Relaxed structures: Gd6UO12

In Gd6UO12, every Gd atom was replaced by Sc, Y, Nd or Lu. Each began in the structure of Gd6UO12, and the atoms and the lattice relaxed within its symmetry.

Gd6UO12 (R-3), spin-polarized, relaxed in PBEsol+U (our DFT code):
{"group": "R-3", "cell": {"a": 10.028, "c": 9.491}, "sites": [["Gd", "18f", 0.0399, 0.787, 0.642], ["O", "18f", 0.0325, 0.8107, 0.3993], ["O", "18f", 0.0381, 0.8429, 0.8882], ["U", "3a", 0, 0, 0]]}

Gd6UO12 (R-3), spin-polarized, relaxed in r2SCAN (VASP):
{"group": "R-3", "cell": {"a": 10.076, "c": 9.518}, "sites": [["Gd", "18f", 0.0399, 0.7875, 0.6428], ["O", "18f", 0.0321, 0.8105, 0.399], ["O", "18f", 0.0379, 0.8433, 0.8889], ["U", "3a", 0, 0, 0]]}

Sc6UO12 (R-3), relaxed in PBEsol+U (our DFT code):
{"group": "R-3", "cell": {"a": 9.398, "c": 8.752}, "sites": [["O", "18f", 0.0201, 0.8231, 0.8768], ["O", "18f", 0.0223, 0.8095, 0.3919], ["Sc", "18f", 0.0274, 0.7823, 0.6352], ["U", "3a", 0, 0, 0]]}

Sc6UO12 (R-3), relaxed in r2SCAN (VASP):
{"group": "R-3", "cell": {"a": 9.462, "c": 8.804}, "sites": [["O", "18f", 0.0204, 0.8242, 0.8779], ["O", "18f", 0.0224, 0.8094, 0.3919], ["Sc", "18f", 0.0279, 0.7828, 0.6363], ["U", "3a", 0, 0, 0]]}

Y6UO12 (R-3), relaxed in PBEsol+U (our DFT code):
{"group": "R-3", "cell": {"a": 9.884, "c": 9.326}, "sites": [["O", "18f", 0.0304, 0.8098, 0.398], ["O", "18f", 0.0362, 0.8394, 0.8863], ["U", "3a", 0, 0, 0], ["Y", "18f", 0.0377, 0.7862, 0.6411]]}

Lu6UO12 (R-3), relaxed in PBEsol+U (our DFT code):
{"group": "R-3", "cell": {"a": 9.744, "c": 9.141}, "sites": [["Lu", "18f", 0.0349, 0.7849, 0.6393], ["O", "18f", 0.0283, 0.8105, 0.3957], ["O", "18f", 0.0316, 0.8345, 0.8832], ["U", "3a", 0, 0, 0]]}

Lu6UO12 (R-3), relaxed in r2SCAN (VASP):
{"group": "R-3", "cell": {"a": 9.813, "c": 9.188}, "sites": [["Lu", "18f", 0.0357, 0.7854, 0.6402], ["O", "18f", 0.0285, 0.8103, 0.3957], ["O", "18f", 0.0323, 0.8358, 0.8845], ["U", "3a", 0, 0, 0]]}
